Relaxed structures: AlGa3O6

In AlGa3O6, a fraction x of the Ga atoms was replaced by In. Every composition used one cell of 10 atoms with 3 of these sites, and the atoms and the lattice relaxed.

AlInGa2O6 (R3), relaxed in PBE (VASP):
{"group": "R3", "cell": {"a": 5.123, "c": 13.771}, "sites": [["Al", "3a", 0, 0, 0.3484], ["Ga", "3a", 0, 0, 0.6467], ["Ga", "3a", 0, 0, 0.8576], ["In", "3a", 0, 0, 0.1334], ["O", "9b", 0.034, 0.6774, 0.9229], ["O", "9b", 0.0607, 0.3483, 0.4151]]}
